Computed properties of Y8ON (C2)

Y8ON was built from Y4O (C2/c) by making a 1 + 1 superlattice of O and N (001) planes.

Method
We optimised the atoms and lattice with plane-wave r2SCAN in VASP, keeping the symmetry. For comparison we relaxed it with PBEsol (VASP) and the machine-learned potential SevenNet-0.

Computing times, on virtual CPUs of a shared Intel Xeon server
Method | k-points | One run
r2SCAN (VASP) | 6×6×6 | not given
r2SCAN (GPAW) | 6×6×6 | 78 min on 8 CPUs
PBEsol (VASP) | 6×6×6 | not given
r2SCAN-L (VASP) | 6×6×6 | not given
SevenNet-0 | n/a | under 1 s on 1 CPU
One run is the wall time to compute the 10-atom cell from scratch, at fixed geometry with those k-points, plus any analysis of its bands, orbitals and charges, which differs between methods.

The density of states is a broadened average over interpolated bands, and can be 20% or more from the value at the Fermi level itself.

Structure
The crystal is monoclinic (C2). Its primitive cell in JSON:
{"lattice_angstrom": [[5.3587, 0.0, 0.0], [-2.6793, 5.8593, 0.0301], [2.6793, -1.1491, 9.3958]], "species": ["N", "O", "Y", "Y", "Y", "Y", "Y", "Y", "Y", "Y"], "fractional": [[0.264, 0.25, 0.25], [0.7386, 0.75, 0.75], [0.9064, 0.953, 0.1858], [0.1021, 0.0482, 0.8083], [0.1391, 0.547, 0.3142], [0.8623, 0.4518, 0.6917], [0.3699, 0.1863, 0.4327], [0.6209, 0.8113, 0.5706], [0.6164, 0.3137, 0.0673], [0.3802, 0.6887, 0.9294]]}

Properties
Formation energy (eV/atom): r2SCAN gives −0.901, PBEsol gives −0.836, SevenNet-0 gives −0.880
Volume per atom (Å³): r2SCAN gives 29.52, PBEsol gives 27.70, SevenNet-0 gives 30.59
Density of states within 0.4 eV of E_F (states/eV per atom): r2SCAN gives 1.26, PBEsol gives 1.23

It has no band gap in r2SCAN, and the states at the Fermi level are mainly Y d.

Stability
At 0 K, SevenNet-0 finds it unstable, with imaginary vibration at the zone centre (down to 64i cm⁻¹).